Relaxed structures: Li2PtO3

In Li2PtO3, a fraction x of the Pt atoms was replaced by Hf. Every composition used one cell of 12 atoms with 2 of these sites, and the atoms and the lattice relaxed.

Li2PtO3 (C2/m), relaxed in r2SCAN+D3(BJ)-ATM (our DFT code):
{"group": "C2/m", "cell": {"a": 5.179, "b": 8.959, "c": 5.044, "beta": 110.03}, "sites": [["Li", "2a", 0, 0, 0], ["Li", "2d", 0, 0.5, 0.5], ["Li", "4g", 0, 0.3378, 0], ["O", "4i", 0.233, 0, 0.7369], ["O", "8j", 0.249, 0.1731, 0.2656], ["Pt", "4h", 0, 0.1667, 0.5]]}

Li4HfPtO6 (C2), relaxed in PBEsol (our DFT code) (doubtful: two programs disagree under PBEsol):
{"group": "C2", "cell": {"a": 5.155, "b": 8.97, "c": 5.193, "beta": 108.56}, "sites": [["Hf", "2b", 0, 0.1664, 0.5], ["Li", "2a", 0, 0.3501, 0], ["Li", "2a", 0, 0.6657, 0], ["Li", "2a", 0, 0.9785, 0], ["Li", "2b", 0, 0.501, 0.5], ["O", "4c", 0.2341, 0.9971, 0.7412], ["O", "4c", 0.2414, 0.6749, 0.7377], ["O", "4c", 0.2468, 0.83, 0.2621], ["Pt", "2b", 0, 0.8341, 0.5]]}

Li4HfPtO6 (C2), relaxed in r2SCAN+D3(BJ)-ATM (our DFT code):
{"group": "C2", "cell": {"a": 5.157, "b": 8.975, "c": 5.166, "beta": 108.68}, "sites": [["Hf", "2b", 0, 0.1666, 0.5], ["Li", "2a", 0, 0.351, 0], ["Li", "2a", 0, 0.6647, 0], ["Li", "2a", 0, 0.9786, 0], ["Li", "2b", 0, 0.5011, 0.5], ["O", "4c", 0.2348, 0.9975, 0.7417], ["O", "4c", 0.2418, 0.6744, 0.7383], ["O", "4c", 0.2472, 0.8301, 0.2613], ["Pt", "2b", 0, 0.834, 0.5]]}

Li4HfPtO6 (C2), relaxed in HSE06 (VASP):
{"group": "C2", "cell": {"a": 5.167, "b": 9.009, "c": 5.178, "beta": 108.54}, "sites": [["Hf", "2b", 0, 0.1664, 0.5], ["Li", "2a", 0, 0.3518, 0], ["Li", "2a", 0, 0.666, 0], ["Li", "2a", 0, 0.9757, 0], ["Li", "2b", 0, 0.5013, 0.5], ["O", "4c", 0.2304, 0.9976, 0.7386], ["O", "4c", 0.2413, 0.6761, 0.7341], ["O", "4c", 0.2474, 0.8286, 0.2646], ["Pt", "2b", 0, 0.8341, 0.5]]}

Li2HfO3 (C2/m), relaxed in r2SCAN (our DFT code):
{"group": "C2/m", "cell": {"a": 5.378, "b": 9.238, "c": 5.229, "beta": 110.61}, "sites": [["Hf", "4h", 0, 0.1679, 0.5], ["Li", "2a", 0, 0, 0], ["Li", "2d", 0, 0.5, 0.5], ["Li", "4g", 0, 0.3462, 0], ["O", "4i", 0.2267, 0, 0.7399], ["O", "8j", 0.2449, 0.1752, 0.268]]}

Li2HfO3 (C2/m), relaxed in r2SCAN+D3(BJ)-ATM (our DFT code):
{"group": "C2/m", "cell": {"a": 5.36, "b": 9.212, "c": 5.197, "beta": 110.57}, "sites": [["Hf", "4h", 0, 0.168, 0.5], ["Li", "2a", 0, 0, 0], ["Li", "2d", 0, 0.5, 0.5], ["Li", "4g", 0, 0.3468, 0], ["O", "4i", 0.228, 0, 0.7408], ["O", "8j", 0.2453, 0.1746, 0.2668]]}

Li2HfO3 (C2/m), relaxed in HSE06 (VASP):
{"group": "C2/m", "cell": {"a": 5.365, "b": 9.205, "c": 5.226, "beta": 110.72}, "sites": [["Hf", "4h", 0, 0.168, 0.5], ["Li", "2a", 0, 0, 0], ["Li", "2d", 0, 0.5, 0.5], ["Li", "4g", 0, 0.3456, 0], ["O", "4i", 0.225, 0, 0.7387], ["O", "8j", 0.2441, 0.1759, 0.2697]]}
